Relaxed structures: Sc3InGa2N6

In Sc3InGa2N6, one N atom in 12 (next to 3 Ga and 3 Sc) was replaced by C, O or P. All runs used one cell of 24 atoms, in which the atoms and the lattice relaxed.

Sc3InGa2N6 (Pm), relaxed in r2SCAN:
{"group": "Pm", "cell": {"a": 4.499, "b": 4.482, "c": 6.934, "beta": 108.93}, "sites": [["Ga", "1a", 0.6662, 0, 0.3326], ["Ga", "1b", 0.8313, 0.5, 0.6629], ["In", "1a", 0.3319, 0, 0.6639], ["N", "1a", 0.1619, 0, 0.3237], ["N", "1a", 0.5088, 0, 0.0175], ["N", "1a", 0.824, 0, 0.6481], ["N", "1b", 0.3356, 0.5, 0.6709], ["N", "1b", 0.6736, 0.5, 0.3471], ["N", "1b", 0.9953, 0.5, 0.9905], ["Sc", "1a", 0.9995, 0, 0.9989], ["Sc", "1b", 0.1702, 0.5, 0.3403], ["Sc", "1b", 0.5018, 0.5, 0.0036]]}

Sc3InGa2N6 (started in Pm), relaxed in PBEsol (doubtful: it relaxed to a cell whose proportions differ from the given one's by over 8%):
{"group": "Amm2", "cell": {"a": 4.463, "b": 4.48, "c": 13.088}, "sites": [["Ga", "2a", 0, 0, 0.6659], ["Ga", "2b", 0.5, 0, 0.8317], ["In", "2a", 0, 0, 0.3319], ["N", "2a", 0, 0, 0.1614], ["N", "2a", 0, 0, 0.5085], ["N", "2a", 0, 0, 0.8241], ["N", "2b", 0.5, 0, 0.3356], ["N", "2b", 0.5, 0, 0.673], ["N", "2b", 0.5, 0, 0.9963], ["Sc", "2a", 0, 0, 0.9995], ["Sc", "2b", 0.5, 0, 0.17], ["Sc", "2b", 0.5, 0, 0.502]]}

Sc3InGa2N6 (Pm), relaxed in r2SCAN+D3(BJ)+SOC:
{"group": "Pm", "cell": {"a": 4.48, "b": 4.464, "c": 6.911, "beta": 108.91}, "sites": [["Ga", "1a", 0.666, 0, 0.3325], ["Ga", "1b", 0.8307, 0.5, 0.6631], ["In", "1a", 0.3318, 0, 0.664], ["N", "1a", 0.1621, 0, 0.3236], ["N", "1a", 0.5089, 0, 0.0175], ["N", "1a", 0.8241, 0, 0.6482], ["N", "1b", 0.3362, 0.5, 0.6709], ["N", "1b", 0.6737, 0.5, 0.3471], ["N", "1b", 0.9954, 0.5, 0.9905], ["Sc", "1a", 0.9993, 0, 0.9985], ["Sc", "1b", 0.17, 0.5, 0.3402], ["Sc", "1b", 0.5018, 0.5, 0.0038]]}

Sc3InGa2N6 (Pm), relaxed in PBE0:
{"group": "Pm", "cell": {"a": 4.485, "b": 4.469, "c": 6.918, "beta": 108.91}, "sites": [["Ga", "1a", 0.6671, 0, 0.3332], ["Ga", "1b", 0.8309, 0.5, 0.6629], ["In", "1a", 0.3317, 0, 0.6636], ["N", "1a", 0.1615, 0, 0.3239], ["N", "1a", 0.5085, 0, 0.0171], ["N", "1a", 0.8244, 0, 0.6489], ["N", "1b", 0.3358, 0.5, 0.6707], ["N", "1b", 0.6735, 0.5, 0.347], ["N", "1b", 0.9954, 0.5, 0.9906], ["Sc", "1a", 0.9994, 0, 0.9986], ["Sc", "1b", 0.1702, 0.5, 0.3404], ["Sc", "1b", 0.5016, 0.5, 0.0032]]}

Sc3InGa2N6 (Pm), relaxed in HSE06:
{"group": "Pm", "cell": {"a": 4.486, "b": 4.47, "c": 6.92, "beta": 108.91}, "sites": [["Ga", "1a", 0.6669, 0, 0.3331], ["Ga", "1b", 0.8308, 0.5, 0.6629], ["In", "1a", 0.3317, 0, 0.6636], ["N", "1a", 0.1617, 0, 0.3239], ["N", "1a", 0.5085, 0, 0.017], ["N", "1a", 0.8244, 0, 0.6489], ["N", "1b", 0.3359, 0.5, 0.6707], ["N", "1b", 0.6735, 0.5, 0.347], ["N", "1b", 0.9955, 0.5, 0.9907], ["Sc", "1a", 0.9994, 0, 0.9986], ["Sc", "1b", 0.1702, 0.5, 0.3404], ["Sc", "1b", 0.5016, 0.5, 0.0032]]}

C substituting for N (next to 3 Ga and 3 Sc) in Sc3InGa2N6 (Pm), 1 in 12, relaxed in r2SCAN:
24
Lattice="-4.4769 4.5342 0.0006 4.4769 4.5342 0.0006 0 -2.268 -6.5968" pbc="T T T"
Sc 0.014 2.266 -6.58
Sc 4.463 2.266 -6.58
N -2.238 2.271 -6.462
In -0.001 0 -4.373
Ga -2.238 2.265 -4.403
Ga 2.238 2.268 -4.368
N 2.238 4.41 -4.438
In 0.001 4.534 -4.372
N -2.238 4.656 -4.421
N 0.069 2.266 -4.296
N -0.069 6.8 -4.295
C -2.238 2.271 -2.373
Ga -0.063 2.274 -2.189
N 2.238 2.261 -2.233
Sc 2.238 4.466 -2.239
Sc -2.238 4.605 -2.25
Ga 0.063 6.808 -2.188
N 0.012 -0.007 -2.135
N -0.012 4.528 -2.135
N -0.001 2.266 -0.091
N 0.001 6.801 -0.091
Sc 2.238 2.284 -0.008
N 2.238 4.531 -0.016
Sc 2.238 6.783 -0.016

C substituting for N (next to 3 Ga and 3 Sc) in Sc3InGa2N6 (Pm), 1 in 12, relaxed in PBEsol (doubtful: it relaxed to a cell whose proportions differ from the given one's by over 8%):
24
Lattice="-4.4567 4.5107 0.0012 4.4567 4.5107 0.0012 0 -2.257 -6.5818" pbc="T T T"
Sc 0.014 2.253 -6.566
Sc 4.443 2.253 -6.566
N -2.228 2.258 -6.466
In -0.001 -0.001 -4.361
Ga -2.228 2.253 -4.395
Ga 2.228 2.256 -4.363
N 2.228 4.391 -4.43
In 0.001 4.51 -4.36
N -2.228 4.626 -4.411
N 0.071 2.254 -4.288
N -0.071 6.765 -4.287
C -2.228 2.259 -2.362
N 2.228 2.249 -2.22
Ga -0.068 2.258 -2.178
Sc 2.228 4.44 -2.232
Sc -2.228 4.583 -2.239
Ga 0.068 6.769 -2.177
N 0.011 -0.003 -2.123
N -0.011 4.507 -2.122
N -0.001 2.255 -0.087
N 0.001 6.766 -0.086
Sc 2.228 2.271 -0.009
N 2.228 4.507 -0.027
Sc 2.228 6.748 -0.02

C substituting for N (next to 3 Ga and 3 Sc) in Sc3InGa2N6 (Pm), 1 in 12, relaxed in r2SCAN+D3(BJ)+SOC:
24
Lattice="-4.4581 4.513 0.0005 4.4581 4.513 0.0005 0 -2.2573 -6.5763" pbc="T T T"
Sc 0.013 2.256 -6.558
Sc 4.445 2.256 -6.558
N -2.229 2.261 -6.447
In -0.001 0 -4.36
Ga -2.229 2.254 -4.388
Ga 2.229 2.257 -4.358
N 2.229 4.397 -4.424
In 0.001 4.513 -4.359
N -2.229 4.627 -4.408
N 0.067 2.255 -4.284
N -0.067 6.768 -4.283
C -2.229 2.259 -2.361
Ga -0.06 2.269 -2.181
N 2.229 2.25 -2.229
Sc 2.229 4.449 -2.231
Sc -2.229 4.58 -2.24
Ga 0.06 6.782 -2.18
N 0.011 -0.011 -2.128
N -0.011 4.502 -2.128
N 0 2.255 -0.091
N 0 6.768 -0.09
Sc 2.229 2.272 -0.009
N 2.229 4.51 -0.012
Sc 2.229 6.752 -0.018

C substituting for N (next to 3 Ga and 3 Sc) in Sc3InGa2N6 (Pm), 1 in 12, relaxed in HSE06:
24
Lattice="-4.4628 4.5244 0 4.4628 4.5244 0 0 -2.2622 -6.5834" pbc="T T T"
Sc 2.231 0.016 -6.582
Sc 0.013 2.263 -6.561
Sc 4.45 2.263 -6.561
N -2.231 2.267 -6.452
In -0.001 0.002 -4.365
Ga -2.231 2.254 -4.394
Ga 2.231 2.264 -4.369
N 2.231 4.408 -4.427
In 0.001 4.526 -4.365
N -2.231 4.645 -4.411
N 0.065 2.262 -4.291
N -0.065 6.786 -4.291
C -2.231 2.265 -2.365
Ga -0.038 2.284 -2.19
N 2.231 2.255 -2.229
Sc 2.231 4.459 -2.235
Sc -2.231 4.593 -2.247
Ga 0.038 6.809 -2.19
N 0.012 -0.019 -2.133
N -0.012 4.505 -2.133
N 0.001 2.26 -0.092
N -0.001 6.785 -0.092
N 2.231 4.522 -0.014
Sc 2.231 6.767 -0.012

O substituting for N (next to 3 Ga and 3 Sc) in Sc3InGa2N6 (Pm), 1 in 12, relaxed in r2SCAN:
24
Lattice="-4.5022 4.5095 0.0042 4.5022 4.5095 0.0042 0 -2.2611 -6.5479" pbc="T T T"
Sc -2.251 0.006 -6.532
N -2.251 2.267 -6.525
N 2.251 2.261 -6.419
Ga -2.251 2.235 -4.46
In -0.028 -0.032 -4.351
Ga 2.251 2.087 -4.376
N -2.251 4.463 -4.372
N 2.251 4.704 -4.357
In 0.028 4.478 -4.347
N -0.042 2.256 -4.208
N 0.042 6.765 -4.204
N 2.251 2.275 -2.339
Ga 0.142 2.178 -2.171
O -2.251 2.278 -2.175
Sc -2.251 4.455 -2.178
Sc 2.251 4.545 -2.203
Ga -0.142 6.687 -2.167
N -0.006 0.056 -2.131
N 0.006 4.566 -2.127
N 0.001 2.269 -0.14
N -0.001 6.778 -0.136
Sc 2.251 2.25 -0.017
Sc 0.003 4.511 0.002
Sc 4.499 4.511 0.002

O substituting for N (next to 3 Ga and 3 Sc) in Sc3InGa2N6 (Pm), 1 in 12, relaxed in PBEsol (doubtful: it relaxed to a cell whose proportions differ from the given one's by over 8%):
24
Lattice="-4.4827 4.4762 0.0046 4.4827 4.4762 0.0046 0 -2.2448 -6.5401" pbc="T T T"
Sc -2.241 0.002 -6.522
N -2.241 2.242 -6.53
N 2.241 2.237 -6.425
Ga -2.241 2.224 -4.464
Ga 2.241 2.109 -4.374
N -2.241 4.416 -4.369
N 2.241 4.645 -4.352
In -0.021 -0.025 -4.347
In 0.021 4.452 -4.342
N -0.042 2.235 -4.206
N 0.042 6.711 -4.202
N 2.241 2.256 -2.33
Ga 0.133 2.2 -2.162
O -2.241 2.255 -2.162
Sc -2.241 4.429 -2.178
Sc 2.241 4.513 -2.196
Ga -0.133 6.676 -2.158
N -0.006 0.028 -2.121
N 0.006 4.504 -2.116
N 0 2.244 -0.134
N 0 6.721 -0.129
Sc -0.002 0 -0.004
Sc 2.241 2.232 -0.017
Sc 0.002 4.476 0.001

O substituting for N (next to 3 Ga and 3 Sc) in Sc3InGa2N6 (Pm), 1 in 12, relaxed in r2SCAN+D3(BJ)+SOC:
24
Lattice="-4.4824 4.4892 0.0039 4.4824 4.4892 0.0039 0 -2.2503 -6.5225" pbc="T T T"
Sc -0.002 -2.248 -6.522
Sc -2.241 0.008 -6.508
Sc 0.002 2.241 -6.518
N -2.241 2.255 -6.497
N 2.241 2.25 -6.393
Ga 2.241 2.097 -4.359
Ga -2.241 2.227 -4.435
N -2.241 4.44 -4.356
In -0.025 -0.03 -4.337
In 0.025 4.46 -4.333
N 2.241 4.667 -4.341
N -0.04 2.244 -4.192
N 0.04 6.734 -4.188
N 2.241 2.262 -2.33
Ga 0.138 2.171 -2.162
O -2.241 2.265 -2.179
Sc -2.241 4.441 -2.172
Sc 2.241 4.522 -2.194
Ga -0.138 6.66 -2.158
N -0.006 0.053 -2.122
N 0.006 4.542 -2.118
N 0 2.258 -0.141
N 0 6.747 -0.137
Sc 2.241 2.242 -0.017

O substituting for N (next to 3 Ga and 3 Sc) in Sc3InGa2N6 (Pm), 1 in 12, relaxed in HSE06:
24
Lattice="-4.4881 4.4986 0.0055 4.4881 4.4986 0.0055 0 -2.2574 -6.536" pbc="T T T"
Sc -2.244 0.006 -6.519
N -2.244 2.258 -6.514
N 2.244 2.252 -6.406
Ga -2.244 2.226 -4.454
Ga 2.244 2.086 -4.367
N -2.244 4.45 -4.36
In -0.028 -0.034 -4.341
In 0.028 4.464 -4.336
N 2.244 4.687 -4.346
N -0.041 2.249 -4.202
N 0.041 6.748 -4.197
N 2.244 2.271 -2.334
Ga 0.141 2.167 -2.169
O -2.244 2.273 -2.167
Sc -2.244 4.446 -2.175
Sc 2.244 4.535 -2.2
Ga -0.141 6.665 -2.163
N -0.006 0.058 -2.128
N 0.006 4.557 -2.122
N 0.002 2.264 -0.136
N -0.002 6.762 -0.13
Sc 2.244 2.246 -0.014
Sc 0.004 4.5 0.004
Sc 4.484 4.5 0.004

P substituting for N (next to 3 Ga and 3 Sc) in Sc3InGa2N6 (Pm), 1 in 12, relaxed in r2SCAN:
24
Lattice="-4.4992 4.7496 -0.0168 4.4992 4.7496 -0.0168 0 -2.3502 -6.6388" pbc="T T T"
Sc -0.026 7.113 -6.663
Sc 2.25 0.1 -6.611
Sc 0.026 2.363 -6.646
N -2.25 2.377 -6.549
Sc 2.25 4.781 -6.542
Ga -2.25 2.738 -4.65
Ga 2.25 2.499 -4.533
N 2.25 4.509 -4.466
N -2.25 4.735 -4.48
In -0.031 0.061 -4.378
N 0.204 2.384 -4.354
In 0.031 4.811 -4.395
N -0.204 7.134 -4.371
P -2.25 2.354 -2.458
Sc -2.25 4.912 -2.253
Ga 0.128 2.176 -2.205
N 2.25 2.357 -2.196
Sc 2.25 4.555 -2.247
N -0.032 4.892 -2.151
Ga -0.128 6.926 -2.222
N 0.032 0.143 -2.134
N 0.004 2.413 -0.078
N -0.004 7.163 -0.094
N 2.25 4.69 -0.049

P substituting for N (next to 3 Ga and 3 Sc) in Sc3InGa2N6 (Pm), 1 in 12, relaxed in PBEsol (doubtful: it relaxed to a cell whose proportions differ from the given one's by over 8%):
24
Lattice="-4.484 4.6897 -0.0166 4.484 4.6897 -0.0166 0 -2.3209 -6.637" pbc="T T T"
Sc 0.024 2.344 -6.652
Sc -0.024 7.033 -6.669
Sc 2.242 0.089 -6.603
N -2.242 2.355 -6.566
Sc 2.242 4.708 -6.539
Ga -2.242 2.685 -4.656
Ga 2.242 2.428 -4.548
N 2.242 4.453 -4.467
N -2.242 4.715 -4.475
In -0.037 0.06 -4.37
N 0.187 2.36 -4.355
In 0.037 4.749 -4.386
N -0.187 7.05 -4.372
P -2.242 2.321 -2.457
Ga 0.125 2.184 -2.195
N 2.242 2.324 -2.185
Sc 2.242 4.486 -2.246
Sc -2.242 4.856 -2.246
Ga -0.125 6.874 -2.212
N 0.027 0.117 -2.125
N -0.027 4.806 -2.142
N 0.002 2.373 -0.077
N 2.242 4.639 -0.061
N -0.002 7.063 -0.093

P substituting for N (next to 3 Ga and 3 Sc) in Sc3InGa2N6 (Pm), 1 in 12, relaxed in r2SCAN+D3(BJ)+SOC:
24
Lattice="-4.4857 4.7061 -0.0163 4.4857 4.7061 -0.0163 0 -2.3293 -6.6237" pbc="T T T"
Sc 2.243 0.094 -6.596
Sc 0.025 2.35 -6.631
Sc -0.025 7.056 -6.648
N -2.243 2.361 -6.537
Sc 2.243 4.728 -6.526
Ga -2.243 2.705 -4.638
Ga 2.243 2.455 -4.521
N 2.243 4.469 -4.456
N -2.243 4.714 -4.469
In -0.034 0.057 -4.367
In 0.034 4.763 -4.383
N -0.19 7.072 -4.361
N 0.19 2.366 -4.344
P -2.243 2.333 -2.449
Ga 0.124 2.172 -2.197
N 2.243 2.334 -2.196
Sc 2.243 4.511 -2.244
Sc -2.243 4.866 -2.246
Ga -0.124 6.878 -2.214
N 0.029 0.128 -2.129
N -0.029 4.834 -2.146
N 0.005 2.382 -0.078
N -0.005 7.088 -0.094
N 2.243 4.655 -0.046

P substituting for N (next to 3 Ga and 3 Sc) in Sc3InGa2N6 (Pm), 1 in 12, relaxed in PBE0:
24
Lattice="-4.4856 4.7307 -0.0161 4.4856 4.7307 -0.0161 0 -2.3418 -6.6313" pbc="T T T"
Sc -0.026 7.09 -6.654
Sc 2.243 0.096 -6.601
Sc 0.026 2.359 -6.638
N -2.243 2.37 -6.54
Sc 2.243 4.756 -6.533
Ga -2.243 2.724 -4.642
Ga 2.243 2.487 -4.533
N 2.243 4.497 -4.458
N -2.243 4.722 -4.473
In -0.032 0.063 -4.371
N 0.2 2.372 -4.351
In 0.032 4.794 -4.387
N -0.2 7.103 -4.367
P -2.243 2.345 -2.451
Sc -2.243 4.889 -2.254
Ga 0.132 2.17 -2.206
N 2.243 2.349 -2.186
Sc 2.243 4.536 -2.247
Ga -0.132 6.901 -2.222
N 0.033 0.134 -2.134
N -0.033 4.865 -2.15
N 0.004 2.396 -0.073
N -0.004 7.127 -0.089
N 2.243 4.679 -0.049

P substituting for N (next to 3 Ga and 3 Sc) in Sc3InGa2N6 (Pm), 1 in 12, relaxed in HSE06:
24
Lattice="-4.4867 4.7304 -0.0162 4.4867 4.7304 -0.0162 0 -2.3415 -6.633" pbc="T T T"
Sc -0.026 7.09 -6.657
Sc 2.243 0.096 -6.602
Sc 0.026 2.36 -6.64
N -2.243 2.371 -6.542
Sc 2.243 4.755 -6.534
Ga -2.243 2.723 -4.644
Ga 2.243 2.484 -4.534
N 2.243 4.496 -4.459
N -2.243 4.723 -4.474
In -0.032 0.062 -4.372
N 0.198 2.372 -4.353
In 0.032 4.793 -4.388
N -0.198 7.103 -4.369
P -2.243 2.345 -2.451
Sc -2.243 4.889 -2.254
Ga 0.132 2.172 -2.206
N 2.243 2.349 -2.188
Sc 2.243 4.536 -2.248
N -0.033 4.864 -2.15
Ga -0.132 6.902 -2.222
N 0.033 0.134 -2.134
N 0.004 2.396 -0.073
N -0.004 7.127 -0.089
N 2.243 4.679 -0.049
